Relaxed structures: InVO4

In InVO4, every In atom was replaced by Al or Bi. Each began in the structure of InVO4, and the atoms and the lattice relaxed within its symmetry.

InVO4 (C2/m), relaxed in SOGGA11 (VASP):
{"group": "C2/m", "cell": {"a": 10.588, "b": 9.644, "c": 7.223, "beta": 104.54}, "sites": [["In", "4g", 0, 0.1851, 0], ["In", "4i", 0.2089, 0, 0.3648], ["O", "4i", 0.1438, 0, 0.0385], ["O", "4i", 0.2185, 0, 0.6634], ["O", "8j", 0.0474, 0.1571, 0.3141], ["O", "8j", 0.1286, 0.351, 0.6002], ["O", "8j", 0.1373, 0.3549, 0.034], ["V", "4h", 0, 0.2543, 0.5], ["V", "4i", 0.2224, 0.5, 0.0988]]}

InVO4 (C2/m), relaxed in r2SCAN0 (our DFT code):
{"group": "C2/m", "cell": {"a": 10.228, "b": 9.358, "c": 7.004, "beta": 104.79}, "sites": [["In", "4g", 0, 0.1878, 0], ["In", "4i", 0.211, 0, 0.3683], ["O", "4i", 0.1415, 0, 0.0387], ["O", "4i", 0.2071, 0, 0.6627], ["O", "8j", 0.0479, 0.1557, 0.3133], ["O", "8j", 0.1318, 0.3498, 0.6066], ["O", "8j", 0.1404, 0.3519, 0.0281], ["V", "4h", 0, 0.2524, 0.5], ["V", "4i", 0.2267, 0.5, 0.0953]]}

AlVO4 (C2/m), relaxed in HSE06 (our DFT code):
{"group": "C2/m", "cell": {"a": 9.612, "b": 8.62, "c": 6.685, "beta": 108.59}, "sites": [["Al", "4g", 0, 0.1814, 0], ["Al", "4i", 0.2005, 0, 0.3568], ["O", "4i", 0.1393, 0, 0.0448], ["O", "4i", 0.202, 0, 0.6323], ["O", "8j", 0.0464, 0.1538, 0.2921], ["O", "8j", 0.1345, 0.3388, 0.0272], ["O", "8j", 0.1466, 0.3546, 0.6089], ["V", "4h", 0, 0.2488, 0.5], ["V", "4i", 0.2281, 0.5, 0.1027]]}

AlVO4 (C2/m), relaxed in PBEsol (our DFT code):
{"group": "C2/m", "cell": {"a": 9.614, "b": 8.619, "c": 6.73, "beta": 108.78}, "sites": [["Al", "4g", 0, 0.1812, 0], ["Al", "4i", 0.2008, 0, 0.3562], ["O", "4i", 0.1388, 0, 0.0448], ["O", "4i", 0.1988, 0, 0.6294], ["O", "8j", 0.0466, 0.1537, 0.2906], ["O", "8j", 0.1353, 0.3379, 0.0273], ["O", "8j", 0.1477, 0.3539, 0.6103], ["V", "4h", 0, 0.2461, 0.5], ["V", "4i", 0.2303, 0.5, 0.1043]]}

AlVO4 (C2/m), relaxed in r2SCAN (our DFT code):
{"group": "C2/m", "cell": {"a": 9.612, "b": 8.614, "c": 6.717, "beta": 108.78}, "sites": [["Al", "4g", 0, 0.1814, 0], ["Al", "4i", 0.2006, 0, 0.3563], ["O", "4i", 0.1389, 0, 0.045], ["O", "4i", 0.199, 0, 0.6295], ["O", "8j", 0.0463, 0.1536, 0.2905], ["O", "8j", 0.1352, 0.3376, 0.0274], ["O", "8j", 0.1481, 0.354, 0.6102], ["V", "4h", 0, 0.2469, 0.5], ["V", "4i", 0.2298, 0.5, 0.104]]}

AlVO4 (C2/m), relaxed in SOGGA11 (VASP):
{"group": "C2/m", "cell": {"a": 9.769, "b": 8.736, "c": 6.833, "beta": 109.32}, "sites": [["Al", "4g", 0, 0.1799, 0], ["Al", "4i", 0.1964, 0, 0.3542], ["O", "4i", 0.1397, 0, 0.0486], ["O", "4i", 0.2037, 0, 0.6301], ["O", "8j", 0.0448, 0.1544, 0.2896], ["O", "8j", 0.1345, 0.3404, 0.0321], ["O", "8j", 0.1461, 0.3549, 0.604], ["V", "4h", 0, 0.2483, 0.5], ["V", "4i", 0.2299, 0.5, 0.1063]]}

AlVO4 (C2/m), relaxed in r2SCAN0 (our DFT code):
{"group": "C2/m", "cell": {"a": 9.546, "b": 8.554, "c": 6.665, "beta": 108.8}, "sites": [["Al", "4g", 0, 0.1816, 0], ["Al", "4i", 0.2004, 0, 0.3564], ["O", "4i", 0.1393, 0, 0.0451], ["O", "4i", 0.1991, 0, 0.6304], ["O", "8j", 0.0459, 0.1539, 0.2909], ["O", "8j", 0.1354, 0.3385, 0.0283], ["O", "8j", 0.1473, 0.3539, 0.6091], ["V", "4h", 0, 0.2475, 0.5], ["V", "4i", 0.2296, 0.5, 0.1039]]}

BiVO4 (C2/m), unstable to distortion according to a learned potential, relaxed in PBEsol (our DFT code):
{"group": "C2/m", "cell": {"a": 10.714, "b": 9.984, "c": 7.237, "beta": 97.68}, "sites": [["Bi", "4g", 0, 0.2, 0], ["Bi", "4i", 0.2335, 0, 0.3523], ["O", "4i", 0.134, 0, 0.989], ["O", "4i", 0.2269, 0, 0.645], ["O", "8j", 0.0583, 0.151, 0.324], ["O", "8j", 0.1163, 0.3382, 0.6103], ["O", "8j", 0.1486, 0.3604, 0.0465], ["V", "4h", 0, 0.2439, 0.5], ["V", "4i", 0.229, 0.5, 0.1203]]}

BiVO4 (C2/m), unstable to distortion according to a learned potential, relaxed in r2SCAN (our DFT code):
{"group": "C2/m", "cell": {"a": 10.652, "b": 9.969, "c": 7.163, "beta": 95.23}, "sites": [["Bi", "4g", 0, 0.1998, 0], ["Bi", "4i", 0.2426, 0, 0.3374], ["O", "4i", 0.1288, 0, 0.9707], ["O", "4i", 0.2355, 0, 0.6298], ["O", "8j", 0.0659, 0.1473, 0.3247], ["O", "8j", 0.111, 0.3334, 0.6191], ["O", "8j", 0.1509, 0.3608, 0.0553], ["V", "4h", 0, 0.2394, 0.5], ["V", "4i", 0.2285, 0.5, 0.1338]]}

BiVO4 (C2/m), unstable to distortion according to a learned potential, relaxed in r2SCAN0 (our DFT code):
{"group": "C2/m", "cell": {"a": 10.587, "b": 9.88, "c": 7.106, "beta": 94.59}, "sites": [["Bi", "4g", 0, 0.1984, 0], ["Bi", "4i", 0.2445, 0, 0.3366], ["O", "4i", 0.1271, 0, 0.9661], ["O", "4i", 0.2374, 0, 0.6271], ["O", "8j", 0.067, 0.1471, 0.3254], ["O", "8j", 0.1095, 0.3328, 0.6186], ["O", "8j", 0.1524, 0.3617, 0.0583], ["V", "4h", 0, 0.2389, 0.5], ["V", "4i", 0.2288, 0.5, 0.1366]]}

BiVO4 (C2/m), held on the lattice of InVO4, relaxed in HSE06 (our DFT code):
{"group": "C2/m", "cell": {"a": 10.294, "b": 9.426, "c": 7.042, "beta": 104.65}, "sites": [["Bi", "4g", 0, 0.1924, 0], ["Bi", "4i", 0.2416, 0.5, 0.5725], ["O", "4i", 0.1436, 0, 0.7159], ["O", "4i", 0.1896, 0, 0.1053], ["O", "8j", 0.0934, 0.1536, 0.3529], ["O", "8j", 0.1019, 0.3341, 0.6632], ["O", "8j", 0.1424, 0.3525, 0.0896], ["V", "4h", 0, 0.2316, 0.5], ["V", "4i", 0.2321, 0.5, 0.0852]]}

BiVO4 (C2/m), held on the lattice of InVO4, relaxed in PBEsol (our DFT code):
{"group": "C2/m", "cell": {"a": 10.306, "b": 9.429, "c": 7.057, "beta": 104.84}, "sites": [["Bi", "4g", 0, 0.1948, 0], ["Bi", "4i", 0.2398, 0.5, 0.5812], ["O", "4i", 0.137, 0, 0.6841], ["O", "4i", 0.1796, 0, 0.0858], ["O", "8j", 0.0948, 0.1532, 0.344], ["O", "8j", 0.1023, 0.3265, 0.6653], ["O", "8j", 0.1481, 0.3539, 0.0991], ["V", "4h", 0, 0.2218, 0.5], ["V", "4i", 0.2411, 0.5, 0.1054]]}

BiVO4 (C2/m), held on the lattice of InVO4, relaxed in r2SCAN (our DFT code):
{"group": "C2/m", "cell": {"a": 10.304, "b": 9.429, "c": 7.059, "beta": 104.8}, "sites": [["Bi", "4g", 0, 0.1931, 0], ["Bi", "4i", 0.2357, 0.5, 0.573], ["O", "4i", 0.1375, 0, 0.7069], ["O", "4i", 0.1902, 0, 0.1021], ["O", "8j", 0.0985, 0.1529, 0.3537], ["O", "8j", 0.0995, 0.3301, 0.6683], ["O", "8j", 0.1442, 0.3524, 0.0973], ["V", "4h", 0, 0.2254, 0.5], ["V", "4i", 0.2351, 0.5, 0.0928]]}

BiVO4 (C2/m), held on the lattice of InVO4, relaxed in SOGGA11 (VASP):
{"group": "C2/m", "cell": {"a": 10.59, "b": 9.644, "c": 7.223, "beta": 104.51}, "sites": [["Bi", "4g", 0, 0.1915, 0], ["Bi", "4i", 0.2351, 0, 0.4019], ["O", "4i", 0.1694, 0, 0.0711], ["O", "4i", 0.1718, 0, 0.6882], ["O", "8j", 0.0718, 0.1543, 0.333], ["O", "8j", 0.1125, 0.3368, 0.6389], ["O", "8j", 0.1408, 0.3551, 0.0662], ["V", "4h", 0, 0.2378, 0.5], ["V", "4i", 0.2299, 0.5, 0.0922]]}

BiVO4 (C2/m), held on the lattice of InVO4, relaxed in r2SCAN0 (our DFT code):
{"group": "C2/m", "cell": {"a": 10.229, "b": 9.359, "c": 7.003, "beta": 104.79}, "sites": [["Bi", "4g", 0, 0.1931, 0], ["Bi", "4i", 0.2341, 0.5, 0.57], ["O", "4i", 0.138, 0, 0.7205], ["O", "4i", 0.1964, 0, 0.1103], ["O", "8j", 0.0973, 0.3302, 0.669], ["O", "8j", 0.1003, 0.1518, 0.3592], ["O", "8j", 0.1426, 0.352, 0.0962], ["V", "4h", 0, 0.226, 0.5], ["V", "4i", 0.2321, 0.5, 0.0864]]}
